Relaxed structures: SrTiO3

One point defect at a time was put into SrTiO3: Sr-on-Ti antisite; O interstitial; H interstitial. The perfect cell has 40 atoms. Its lattice was held, and the atoms relaxed.

SrTiO3 (I4/mcm), relaxed in vdW-DF3-opt2 (Quantum ESPRESSO):
{"group": "I4/mcm", "cell": {"a": 5.509, "c": 7.838}, "sites": [["O", "4a", 0, 0, 0.25], ["O", "8h", 0.2261, 0.2739, 0.5], ["Sr", "4b", 0, 0.5, 0.25], ["Ti", "4c", 0, 0, 0]]}

A neutral Sr-on-Ti antisite in SrTiO3 (I4/mcm), 40-atom cell, spin-polarized, relaxed in PBEsol (our DFT code):
40
Lattice="-5.4873 -5.4873 0 -5.4873 5.4873 0 0 -5.4873 -7.8087" pbc="T T T"
Ti -8.113 -8.167 -7.794
O -4.466 -2.179 -7.797
O -3.95 -4.319 -7.712
O -9.295 -3.983 -7.085
O -5.653 -5.572 -5.909
Sr -2.717 -5.529 -5.889
O -8.093 -2.616 -5.86
O -2.564 -2.542 -5.851
Sr -5.446 -8.194 -5.808
Sr -5.55 -2.846 -5.779
Sr -8.117 -5.515 -5.661
O -5.714 -0.277 -5.659
O -4.076 -4.079 -4.258
O -4.074 -6.85 -4.009
O -9.627 -4.1 -4.005
Ti -2.758 -2.792 -3.967
Ti -5.466 -5.535 -3.912
O -6.898 -4.157 -3.915
O -1.384 -4.123 -3.903
Ti -5.44 -0.019 -3.929
Ti -8.209 -2.753 -3.849
O -4.044 -1.345 -3.821
O -6.85 -1.453 -3.749
O -1.322 -1.391 -3.684
O -5.109 -5.172 -2.203
Sr -8.128 0.012 -2.186
Sr -5.484 2.629 -2.078
O -2.953 -2.986 -1.958
O -8.328 -2.801 -1.975
Sr -5.485 -2.704 -2.031
Sr -2.811 0.054 -1.997
O -5.496 0.058 -1.947
O -1.784 -1.141 -0.203
Ti -2.654 -2.713 -0.119
O -7.278 -1.016 -0.128
O -6.67 1.609 -0.074
O -6.682 -3.759 -0.041
O -4.399 -1.487 -0.049
Sr -10.739 -0.071 -0.023
Ti -5.551 -0.015 -0.013

A neutral Sr-on-Ti antisite in SrTiO3 (I4/mcm), 40-atom cell, spin-polarized, relaxed in r2SCAN (our DFT code):
40
Lattice="-5.518 -5.518 0 -5.518 5.518 0 0 -5.518 -7.8264" pbc="T T T"
Ti -8.153 -8.218 -7.805
O -4.477 -2.189 -7.808
O -3.975 -4.326 -7.734
O -9.343 -4.001 -7.111
O -5.682 -5.58 -5.924
Sr -2.73 -5.561 -5.902
O -8.152 -2.652 -5.885
O -2.577 -2.573 -5.862
Sr -5.476 -8.25 -5.82
Sr -5.583 -2.857 -5.788
Sr -8.167 -5.543 -5.67
O -5.731 -0.251 -5.665
O -4.092 -4.101 -4.255
O -4.107 -6.896 -4.031
O -9.677 -4.131 -3.997
Ti -2.776 -2.811 -3.976
Ti -5.497 -5.57 -3.927
O -6.934 -4.168 -3.915
O -1.391 -4.137 -3.902
Ti -5.468 -0.015 -3.933
Ti -8.252 -2.764 -3.845
O -6.902 -1.454 -3.771
O -4.077 -1.361 -3.839
O -1.336 -1.387 -3.707
O -5.145 -5.23 -2.216
Sr -8.171 0.016 -2.18
Sr -5.515 2.654 -2.081
O -2.972 -2.988 -1.964
O -8.376 -2.798 -1.982
Sr -5.516 -2.722 -2.04
Sr -2.82 0.052 -1.998
O -5.526 0.052 -1.946
O -1.783 -1.166 -0.198
O -6.737 -3.789 -0.057
Ti -2.657 -2.731 -0.128
O -7.305 -1.035 -0.117
O -6.72 1.611 -0.087
O -4.427 -1.483 -0.042
Sr -10.8 -0.071 -0.024
Ti -5.582 -0.029 -0.014

A neutral O interstitial in SrTiO3 (I4/mcm), 40-atom cell, relaxed in PBEsol (our DFT code):
{"group": "Imm2", "cell": {"a": 7.76, "b": 15.617, "c": 7.76}, "sites": [["O", "2a", 0, 0, 0.2335], ["O", "2b", 0, 0.5, 0.2279], ["O", "2b", 0, 0.5, 0.7671], ["O", "4c", 0.2269, 0, 0.5023], ["O", "4c", 0.2379, 0.5, 0.4956], ["O", "4d", 0, 0.0455, 0.7617], ["O", "4d", 0, 0.2417, 0.2646], ["O", "4d", 0, 0.2431, 0.7363], ["O", "8e", 0.2205, 0.3728, 0.2482], ["O", "8e", 0.2361, 0.2493, 0.0002], ["O", "8e", 0.2444, 0.3758, 0.7499], ["Sr", "4d", 0, 0.1274, 0.4885], ["Sr", "4d", 0, 0.1305, 0.0246], ["Sr", "4d", 0, 0.3729, 0.5059], ["Sr", "4d", 0, 0.3735, 0.9977], ["Ti", "4c", 0.2431, 0.5, 0.2525], ["Ti", "4c", 0.2491, 0.5, 0.7546], ["Ti", "8e", 0.2496, 0.2541, 0.2538]]}

A neutral O interstitial in SrTiO3 (I4/mcm), 40-atom cell, relaxed in vdW-DF3-opt2 (Quantum ESPRESSO):
{"group": "Imm2", "cell": {"a": 7.791, "b": 15.677, "c": 7.791}, "sites": [["O", "2a", 0, 0, 0.2345], ["O", "2b", 0, 0.5, 0.2289], ["O", "2b", 0, 0.5, 0.7665], ["O", "4c", 0.2278, 0, 0.5024], ["O", "4c", 0.2386, 0.5, 0.4958], ["O", "4d", 0, 0.0459, 0.7611], ["O", "4d", 0, 0.2417, 0.264], ["O", "4d", 0, 0.2428, 0.7374], ["O", "8e", 0.2204, 0.3728, 0.2485], ["O", "8e", 0.237, 0.2493, 0.0004], ["O", "8e", 0.2441, 0.3758, 0.7502], ["Sr", "4d", 0, 0.1274, 0.4882], ["Sr", "4d", 0, 0.1304, 0.024], ["Sr", "4d", 0, 0.3729, 0.5058], ["Sr", "4d", 0, 0.3735, 0.9975], ["Ti", "4c", 0.2431, 0.5, 0.2522], ["Ti", "4c", 0.2491, 0.5, 0.7541], ["Ti", "8e", 0.2495, 0.2541, 0.2536]]}

A neutral O interstitial in SrTiO3 (I4/mcm), 40-atom cell, relaxed in r2SCAN (our DFT code):
{"group": "Imm2", "cell": {"a": 7.804, "b": 15.653, "c": 7.804}, "sites": [["O", "2a", 0, 0, 0.2474], ["O", "2b", 0, 0.5, 0.247], ["O", "2b", 0, 0.5, 0.7526], ["O", "4c", 0.2415, 0, 0.5033], ["O", "4c", 0.2472, 0, 0.9963], ["O", "4d", 0, 0.0455, 0.7525], ["O", "4d", 0, 0.2419, 0.2521], ["O", "4d", 0, 0.2429, 0.7491], ["O", "8e", 0.221, 0.3727, 0.2502], ["O", "8e", 0.2444, 0.3759, 0.7504], ["O", "8e", 0.2486, 0.2499, 0.0005], ["Sr", "4d", 0, 0.1288, 0.0202], ["Sr", "4d", 0, 0.1291, 0.485], ["Sr", "4d", 0, 0.3733, 0.9984], ["Sr", "4d", 0, 0.3736, 0.5063], ["Ti", "4c", 0.2435, 0.5, 0.2536], ["Ti", "4c", 0.249, 0.5, 0.7546], ["Ti", "8e", 0.2494, 0.2541, 0.2527]]}

A neutral H interstitial in SrTiO3 (I4/mcm), 40-atom cell, spin-polarized, relaxed in PBEsol (our DFT code) (doubtful: the cells may differ in a second way, such as a distortion that only some of them made, so their differences needn't come from the stated change):
41
Lattice="-5.4873 -5.4873 0 -5.4873 5.4873 0 0 -5.4873 -7.8087" pbc="T T T"
O -4.095 -6.838 -7.798
Ti -5.486 -5.486 -7.784
O -6.838 -4.095 -7.798
Ti -8.187 -2.7 -7.773
O -6.846 -6.846 -7.631
O -6.814 -1.327 -7.467
H -6.013 -0.526 -5.952
Sr -5.498 -8.211 -5.855
Sr -8.211 -5.498 -5.855
O -5.369 -5.369 -5.854
O -8.39 -2.902 -5.856
O -2.85 -2.85 -5.855
O -5.317 0.17 -5.855
Sr -2.851 -5.434 -5.843
Sr -5.434 -2.851 -5.843
O -6.829 -1.342 -4.192
O -6.849 -6.849 -4.088
O -4.104 -6.844 -3.913
Ti -5.49 -5.49 -3.928
O -6.844 -4.104 -3.913
Ti -8.198 -2.711 -3.926
Ti -2.727 -2.727 -3.881
O -4.11 -1.359 -3.878
O -6.846 1.377 -3.878
Ti -5.459 0.028 -3.77
O -4.109 -4.109 -3.72
O -4.114 1.374 -3.716
O -5.636 -5.636 -1.969
Sr -5.464 -2.725 -1.955
O -8.08 -2.593 -1.973
Sr -8.212 0.023 -1.955
O -2.573 -2.573 -1.925
O -5.623 -0.136 -1.936
Sr -2.739 0.033 -1.95
Sr -5.454 2.748 -1.95
Ti -5.441 -5.441 -0.154
O -4.104 -4.104 -0.207
O -4.106 1.381 -0.169
O -6.835 -4.103 -0.029
Ti -8.216 -2.729 -0.007
O -9.59 -1.348 -0.029
